Relaxed structures: YSc6InN8

In YSc6InN8, one N atom in 16 (next to 4 Sc and 2 Y) was replaced by C, O or Si. All runs used one cell of 32 atoms, in which the atoms and the lattice relaxed.

YSc6InN8 (C2/m), relaxed in r2SCAN+rVV10:
{"group": "C2/m", "cell": {"a": 10.214, "b": 4.579, "c": 9.098, "beta": 116.46}, "sites": [["In", "2c", 0, 0, 0.5], ["N", "2b", 0, 0.5, 0], ["N", "2d", 0, 0.5, 0.5], ["N", "4i", 0.0012, 0, 0.7478], ["N", "4i", 0.2404, 0.5, 0.3719], ["N", "4i", 0.2417, 0.5, 0.8688], ["Sc", "4i", 0.0006, 0.5, 0.747], ["Sc", "4i", 0.2484, 0.5, 0.6218], ["Sc", "4i", 0.2491, 0, 0.8717], ["Y", "2a", 0, 0, 0]]}

YSc6InN8 (C2/m), relaxed in PBE0:
{"group": "C2/m", "cell": {"a": 10.208, "b": 4.579, "c": 9.093, "beta": 116.46}, "sites": [["In", "2c", 0, 0, 0.5], ["N", "2b", 0, 0.5, 0], ["N", "2d", 0, 0.5, 0.5], ["N", "4i", 0.0014, 0, 0.7477], ["N", "4i", 0.2405, 0.5, 0.372], ["N", "4i", 0.2418, 0.5, 0.8687], ["Sc", "4i", 0.0008, 0.5, 0.7469], ["Sc", "4i", 0.2485, 0.5, 0.6217], ["Sc", "4i", 0.2492, 0, 0.8715], ["Y", "2a", 0, 0, 0]]}

YSc6InN8 (C2/m), relaxed in HSE06:
{"group": "C2/m", "cell": {"a": 10.208, "b": 4.579, "c": 9.093, "beta": 116.46}, "sites": [["In", "2c", 0, 0, 0.5], ["N", "2b", 0, 0.5, 0], ["N", "2d", 0, 0.5, 0.5], ["N", "4i", 0.0014, 0, 0.7478], ["N", "4i", 0.2404, 0.5, 0.372], ["N", "4i", 0.2418, 0.5, 0.8687], ["Sc", "4i", 0.0008, 0.5, 0.7469], ["Sc", "4i", 0.2485, 0.5, 0.6217], ["Sc", "4i", 0.2492, 0, 0.8715], ["Y", "2a", 0, 0, 0]]}

C substituting for N (next to 4 Sc and 2 Y) in YSc6InN8 (C2/m), 1 in 16, spin-polarized, relaxed in r2SCAN:
32
Lattice="5.1432 -2.2835 0.0225 1.0182 2.2832 8.2175 -5.1438 -6.8517 -0.0217" pbc="T T T"
C 0 -6.851 0.001
N 0 -2.284 0
Y -0.005 -0.015 0.002
N -3.053 -6.853 1.089
Sc -3.059 -4.574 1.069
N 2.12 -4.566 1.086
Sc 2.061 -2.278 1.071
Sc -1.066 -6.855 2.113
N -1.045 -4.568 2.065
Sc -1.054 -2.281 2.087
N 4.084 -2.285 2.09
N 0.944 -6.852 3.085
Sc 1.022 -4.57 3.106
N 0.939 -2.284 3.057
Sc 1.022 0.002 3.109
In -2.063 -4.568 4.098
N -2.057 -2.283 4.083
In 3.081 -2.284 4.12
N 3.075 -0.001 4.135
Sc -0.005 -6.85 5.113
N 0.073 -4.567 5.133
Sc -0.004 -2.286 5.109
N 0.079 -0.001 5.161
N -3.081 -4.569 6.131
Sc 2.084 -4.564 6.105
Sc 2.072 -0.004 6.131
N 2.077 -2.283 6.15
Sc -1.067 -4.563 7.127
N -1.073 -2.283 7.107
Sc 4.1 -2.29 7.17
N 4.041 -0.002 7.154
Y 1.023 -2.269 8.216

C substituting for N (next to 4 Sc and 2 Y) in YSc6InN8 (C2/m), 1 in 16, spin-polarized, relaxed in PBEsol (doubtful):
32
Lattice="5.1052 -2.2718 0.0231 1.0121 2.2719 8.1588 -5.1053 -6.8157 -0.0231" pbc="T T T"
C 0 -6.816 0
Y 0.001 -4.525 0.001
N 0 -2.272 0
Y -0.001 -0.019 -0.001
Sc -3.049 -4.547 1.046
N -3.025 -6.824 1.075
N 2.103 -4.535 1.079
Sc 2.056 -2.269 1.064
N -1.038 -4.537 2.044
Sc -1.045 -6.816 2.078
Sc -1.045 -2.271 2.076
N 4.058 -2.279 2.068
N 0.925 -2.272 3.034
N 0.928 -6.816 3.056
Sc 1.019 -4.544 3.086
Sc 1.02 0.001 3.082
In -2.047 -4.544 4.068
N -2.043 -2.27 4.056
In 3.059 -2.272 4.091
N 3.055 -0.001 4.103
Sc -0.007 -6.815 5.073
N 0.084 -4.543 5.103
Sc -0.008 -2.272 5.077
N 0.087 0 5.125
N -3.056 -4.551 6.091
Sc 2.057 -4.543 6.081
N 2.059 -2.265 6.114
Sc 2.058 -0.001 6.082
Sc -1.044 -4.541 7.089
N -1.068 -2.263 7.06
Sc 4.062 -2.275 7.118
N 4.014 -0.008 7.103

C substituting for N (next to 4 Sc and 2 Y) in YSc6InN8 (C2/m), 1 in 16, spin-polarized, relaxed in r2SCAN+rVV10:
32
Lattice="5.1322 -2.2789 0.0222 1.0156 2.2786 8.2 -5.1327 -6.838 -0.0214" pbc="T T T"
C 0 -6.838 0.001
N 0 -2.279 0
Y -0.005 -0.014 0.002
N -3.045 -6.84 1.085
Sc -3.051 -4.564 1.065
N 2.117 -4.557 1.083
Sc 2.057 -2.274 1.067
Sc -1.063 -6.842 2.109
N -1.041 -4.558 2.061
Sc -1.05 -2.276 2.082
N 4.077 -2.28 2.086
N 0.943 -6.839 3.078
Sc 1.021 -4.561 3.099
N 0.938 -2.279 3.05
Sc 1.02 0.002 3.102
In -2.059 -4.559 4.089
N -2.053 -2.279 4.074
In 3.074 -2.279 4.111
N 3.068 -0.001 4.126
Sc -0.006 -6.836 5.103
N 0.072 -4.558 5.123
Sc -0.005 -2.282 5.098
N 0.077 -0.001 5.15
N -3.076 -4.56 6.118
Sc 2.078 -4.555 6.092
N 2.07 -2.279 6.137
Sc 2.065 -0.004 6.118
Sc -1.067 -4.553 7.114
N -1.072 -2.278 7.094
N 4.031 -0.002 7.14
Sc 4.09 -2.285 7.155
Y 1.02 -2.265 8.199

O substituting for N (next to 4 Sc and 2 Y) in YSc6InN8 (C2/m), 1 in 16, relaxed in r2SCAN:
32
Lattice="5.1183 -2.2845 0.0246 1.0169 2.2842 8.1709 -5.1184 -6.8536 -0.0243" pbc="T T T"
O 0 -6.854 0
N 0 -2.285 0
Y 5.109 -2.284 0.029
N -3.003 -6.841 1.041
Sc -3.023 -4.573 1.055
N 2.1 -4.583 1.08
Sc 2.034 -2.28 1.051
N -1.044 -4.582 2.049
Sc -1.077 -6.862 2.124
Sc -1.042 -2.277 2.057
N 4.082 -2.271 2.079
N 0.94 -6.853 3.03
N 0.945 -2.285 3.044
Sc 1.015 -4.573 3.073
Sc 1.003 0.003 3.094
N -2.05 -6.851 4.07
In -2.051 -4.569 4.073
N -2.052 -2.288 4.077
In 3.068 -2.285 4.098
Sc 0.002 -6.85 5.098
N 0.077 -4.57 5.142
Sc 0.014 -2.288 5.077
N 0.072 0 5.127
Sc 2.093 -4.561 6.047
N -3.057 -4.556 6.098
N 2.053 -2.299 6.117
Sc 2.059 -0.007 6.114
Sc -1.079 -4.565 7.091
N -1.099 -2.297 7.106
Sc 4.101 -2.289 7.145
N 4.035 0.014 7.116
Y 1.026 -2.285 8.166

O substituting for N (next to 4 Sc and 2 Y) in YSc6InN8 (C2/m), 1 in 16, relaxed in PBEsol:
32
Lattice="5.0864 -2.2697 0.025 1.0116 2.2696 8.119 -5.0866 -6.8093 -0.0249" pbc="T T T"
O 0 -6.809 0
N 0 -2.27 0
Y 5.078 -2.268 0.029
N -2.985 -6.797 1.035
Sc -3.006 -4.543 1.045
Sc 2.022 -2.266 1.043
N 2.086 -4.553 1.074
N -1.035 -4.552 2.028
Sc -1.034 -2.263 2.042
Sc -1.068 -6.817 2.107
N 4.059 -2.256 2.058
N 0.926 -6.808 3.008
N 0.93 -2.27 3.021
Sc 1.01 -4.543 3.053
Sc 0.999 0.003 3.073
N -2.037 -6.806 4.044
In -2.038 -4.54 4.047
N -2.038 -2.273 4.05
In 3.049 -2.27 4.072
Sc 0.013 -2.273 5.046
Sc 0.001 -6.806 5.066
N 0.085 -4.54 5.111
N 0.081 0 5.098
Sc 2.079 -4.532 6.012
N -3.04 -4.527 6.066
N 2.039 -2.283 6.086
Sc 2.045 -0.007 6.077
Sc -1.069 -4.536 7.049
N -1.09 -2.282 7.059
Sc 4.076 -2.274 7.101
N 4.012 0.014 7.07
Y 1.02 -2.272 8.115

O substituting for N (next to 4 Sc and 2 Y) in YSc6InN8 (C2/m), 1 in 16, relaxed in r2SCAN+rVV10:
32
Lattice="5.1069 -2.2797 0.0243 1.0143 2.2795 8.1533 -5.107 -6.8391 -0.0241" pbc="T T T"
O 0 -6.839 0
N 0 -2.28 0
Y 5.098 -2.28 0.029
N -2.995 -6.827 1.038
Sc 2.031 -2.276 1.048
Sc -3.017 -4.563 1.052
N 2.096 -4.573 1.077
N -1.041 -4.572 2.045
Sc -1.072 -6.847 2.118
Sc -1.039 -2.273 2.053
N 4.074 -2.266 2.074
N 0.939 -6.838 3.023
N 0.943 -2.28 3.037
Sc 1.014 -4.563 3.067
Sc 1.002 0.003 3.087
N -2.045 -6.836 4.062
In -2.046 -4.56 4.065
N -2.047 -2.283 4.068
In 3.061 -2.28 4.089
Sc 0.001 -6.836 5.087
N 0.076 -4.56 5.131
Sc 0.012 -2.283 5.067
N 0.071 0 5.116
Sc 2.086 -4.552 6.036
N -3.052 -4.547 6.084
N 2.048 -2.294 6.104
Sc 2.053 -0.007 6.101
Sc -1.075 -4.556 7.078
N -1.098 -2.292 7.091
Sc 4.09 -2.284 7.13
N 4.026 0.014 7.101
Y 1.023 -2.28 8.149

O substituting for N (next to 4 Sc and 2 Y) in YSc6InN8 (C2/m), 1 in 16, relaxed in HSE06:
32
Lattice="5.1028 -2.2784 0.0223 1.0104 2.2787 8.1513 -5.1038 -6.8375 -0.0218" pbc="T T T"
O -0.001 -6.837 0
N 0 -2.279 0
Y 5.094 -2.28 0.027
N -2.995 -6.824 1.039
Sc 2.03 -2.275 1.048
Sc -3.013 -4.562 1.056
N 2.092 -4.574 1.075
N -1.045 -4.572 2.046
Sc -1.072 -6.845 2.119
Sc -1.038 -2.272 2.052
N 4.065 -2.264 2.072
N 0.934 -6.836 3.022
N 0.939 -2.279 3.036
Sc 1.014 -4.562 3.068
Sc 1.003 0.003 3.088
N -2.046 -6.834 4.062
In -2.047 -4.558 4.065
N -2.047 -2.282 4.068
In 3.056 -2.279 4.087
Sc -0.005 -6.834 5.085
N 0.075 -4.559 5.13
Sc 0.007 -2.282 5.063
N 0.071 -0.001 5.115
Sc 2.081 -4.55 6.033
N -3.049 -4.544 6.084
N 2.048 -2.293 6.102
Sc 2.048 -0.007 6.099
Sc -1.081 -4.555 7.074
N -1.099 -2.293 7.09
Sc 4.083 -2.283 7.125
N 4.021 0.016 7.099
Y 1.019 -2.278 8.147

Si substituting for N (next to 4 Sc and 2 Y) in YSc6InN8 (C2/m), 1 in 16, relaxed in r2SCAN:
32
Lattice="5.1817 -2.3189 0.0219 1.0221 2.3136 8.3293 -5.1846 -6.9631 -0.0137" pbc="T T T"
Si -0.002 -6.961 0.006
N -0.001 -2.32 0.002
Y -0.015 -0.162 0.007
N 2.15 -4.608 1.115
Sc 2.117 -2.303 1.112
N -3.115 -6.993 1.182
Sc -2.982 -4.679 1.193
N -1.03 -4.618 2.124
N 4.111 -2.335 2.147
Sc -1.08 -2.31 2.162
Sc -1.117 -6.996 2.277
Sc 1.005 -4.641 3.128
N 0.95 -2.32 3.103
Sc 1.006 -0.011 3.147
N 0.969 -6.97 3.177
N -2.073 -2.323 4.111
In -2.082 -4.645 4.16
In 3.101 -2.323 4.178
N 3.094 -0.005 4.223
Sc 0.012 -6.968 5.214
N 0.049 -4.639 5.164
Sc 0.015 -2.316 5.186
N 0.07 -0.008 5.231
Sc 2.134 -4.613 6.065
N -3.134 -4.673 6.196
N 2.092 -2.311 6.208
Sc 2.1 -0.017 6.172
Sc -1.182 -4.611 7.126
N -1.049 -2.298 7.138
Sc 4.085 -2.343 7.243
N 4.052 -0.038 7.24
Y 1.035 -2.165 8.326

Si substituting for N (next to 4 Sc and 2 Y) in YSc6InN8 (C2/m), 1 in 16, relaxed in PBEsol:
32
Lattice="5.1451 -2.3049 0.0225 1.0162 2.2996 8.2609 -5.1479 -6.9206 -0.0146" pbc="T T T"
Si -0.002 -6.919 0.006
N -0.001 -2.306 0.002
Y -0.017 -0.16 0.008
N 2.135 -4.585 1.104
Sc 2.1 -2.288 1.098
N -3.087 -6.947 1.157
Sc -2.949 -4.648 1.17
N -1.016 -4.596 2.097
Sc -1.061 -2.296 2.134
N 4.087 -2.317 2.12
Sc -1.108 -6.951 2.262
N 0.952 -6.928 3.142
Sc 1.008 -4.617 3.097
N 0.938 -2.306 3.073
Sc 1.001 -0.006 3.122
In -2.067 -4.617 4.125
N -2.055 -2.31 4.075
In 3.08 -2.309 4.144
N 3.07 -0.003 4.19
N 0.06 -4.611 5.131
Sc 0.014 -2.307 5.143
Sc 0.004 -6.921 5.176
N 0.077 -0.007 5.192
Sc 2.12 -4.588 6.011
Sc 2.076 -0.017 6.131
N -3.117 -4.638 6.154
N 2.073 -2.3 6.167
Sc -1.184 -4.586 7.08
N -1.046 -2.287 7.093
Sc 4.06 -2.33 7.19
N 4.025 -0.033 7.184
Y 1.032 -2.153 8.256

Si substituting for N (next to 4 Sc and 2 Y) in YSc6InN8 (C2/m), 1 in 16, relaxed in r2SCAN+rVV10:
32
Lattice="5.171 -2.3135 0.0221 1.0206 2.3085 8.3083 -5.1741 -6.9471 -0.0142" pbc="T T T"
Si -0.002 -6.945 0.006
N -0.001 -2.315 0.002
Y -0.016 -0.16 0.008
N 2.148 -4.6 1.11
Sc 2.113 -2.297 1.107
N -3.106 -6.975 1.17
Sc -2.971 -4.667 1.181
N -1.024 -4.609 2.118
N 4.105 -2.329 2.142
Sc -1.072 -2.305 2.154
Sc -1.112 -6.978 2.271
Sc 1.007 -4.633 3.118
N 0.951 -2.315 3.094
Sc 1.005 -0.008 3.14
N 0.967 -6.954 3.169
In -2.078 -4.634 4.149
N -2.066 -2.318 4.1
In 3.095 -2.318 4.167
N 3.085 -0.004 4.212
Sc 0.009 -6.949 5.202
N 0.049 -4.629 5.152
Sc 0.014 -2.313 5.173
N 0.068 -0.007 5.218
Sc 2.128 -4.604 6.049
N -3.131 -4.66 6.18
N 2.085 -2.306 6.192
Sc 2.091 -0.017 6.158
Sc -1.184 -4.602 7.117
N -1.049 -2.294 7.128
Sc 4.077 -2.338 7.227
N 4.042 -0.036 7.225
Y 1.035 -2.162 8.305

Si substituting for N (next to 4 Sc and 2 Y) in YSc6InN8 (C2/m), 1 in 16, relaxed in HSE06:
32
Lattice="5.168 -2.3149 0.0216 1.0177 2.3064 8.3069 -5.1708 -6.9506 -0.0101" pbc="T T T"
Si -0.002 -6.949 0.009
N -0.001 -2.316 0.003
Y -0.014 -0.161 0.01
N 2.141 -4.601 1.117
Sc 2.107 -2.299 1.114
N -3.11 -6.983 1.188
Sc -2.975 -4.672 1.199
N -1.031 -4.615 2.116
N 4.095 -2.333 2.142
Sc -1.081 -2.304 2.156
Sc -1.121 -6.987 2.275
Sc 0.999 -4.636 3.12
N 0.946 -2.318 3.097
Sc 0.999 -0.011 3.141
N 0.968 -6.959 3.174
N -2.07 -2.32 4.102
In -2.077 -4.638 4.151
In 3.092 -2.321 4.167
N 3.086 -0.006 4.211
N 0.045 -4.633 5.15
Sc 0.015 -6.956 5.205
Sc 0.017 -2.316 5.171
N 0.07 -0.009 5.216
Sc 2.135 -4.604 6.05
N -3.123 -4.662 6.187
N 2.089 -2.308 6.193
Sc 2.097 -0.022 6.157
Sc -1.179 -4.605 7.103
N -1.045 -2.294 7.115
Sc 4.078 -2.342 7.22
N 4.043 -0.04 7.217
Y 1.03 -2.165 8.303
